Relaxed structures: TiO2

In TiO2, every Ti atom was replaced by Zr, Nb or W. Each began in the structure of TiO2, and the atoms and the lattice relaxed within its symmetry.

NbO2 (P42/mnm), held on the lattice of TiO2, relaxed in PBEsol (VASP):
{"group": "P4_2/mnm", "cell": {"a": 4.594, "c": 2.943}, "sites": [["Nb", "2b", 0, 0, 0.5], ["O", "4g", 0.2041, 0.7959, 0]]}
